Relaxed structures: Hf2CN

Films of Hf2CN with (010) faces were cut to different thicknesses. Each has the bulk's composition, and bare surfaces. The in-plane lattice was held at the bulk's, and all atoms relaxed.

Hf2CN (Pmmn), relaxed in PBEsol (VASP):
{"group": "Pmmn", "origin": 2, "cell": {"a": 3.222, "b": 4.541, "c": 6.447}, "sites": [["C", "2b", 0.25, 0.75, 0.8712], ["Hf", "2a", 0.25, 0.25, 0.3708], ["Hf", "2a", 0.25, 0.25, 0.878], ["N", "2b", 0.25, 0.75, 0.3786]]}

The (010) surface of Hf2CN (Pmmn), 4.5 Å film, relaxed in PBEsol (VASP):
8
Lattice="6.4468 0 0 0 3.2216 0 0 0 15.2705" pbc="T T F"
N 2.422 0 6.528
C 5.631 0 6.468
Hf 0.789 1.611 6.579
Hf 4.046 1.611 6.592
Hf 2.401 0 8.679
Hf 5.658 0 8.692
N 4.025 1.611 8.743
C 0.815 1.611 8.802

The (010) surface of Hf2CN (Pmmn), 6.8 Å film, relaxed in PBEsol (VASP):
12
Lattice="6.4468 0 0 0 3.2216 0 0 0 17.5409" pbc="T T F"
N 2.426 0 6.494
C 5.628 0 6.451
Hf 0.799 1.611 6.589
Hf 4.04 1.611 6.623
Hf 2.392 0 8.77
Hf 5.667 0 8.77
C 0.82 1.611 8.77
N 4.022 1.611 8.77
Hf 4.04 1.611 10.918
N 2.426 0 11.047
Hf 0.799 1.611 10.952
C 5.628 0 11.09

The (010) surface of Hf2CN (Pmmn), 9.1 Å film, relaxed in PBEsol (VASP):
16
Lattice="6.4468 0 0 0 3.2216 0 0 0 19.8114" pbc="T T F"
N 2.43 0 6.533
C 5.631 0 6.459
Hf 0.802 1.611 6.588
Hf 4.045 1.611 6.615
C 0.824 1.611 8.727
N 4.02 1.611 8.706
Hf 2.39 0 8.813
Hf 5.666 0 8.804
Hf 0.78 1.611 11.007
Hf 4.057 1.611 10.999
N 2.427 0 11.105
C 5.623 0 11.084
Hf 2.401 0 13.197
Hf 5.645 0 13.223
N 4.017 1.611 13.278
C 0.815 1.611 13.352
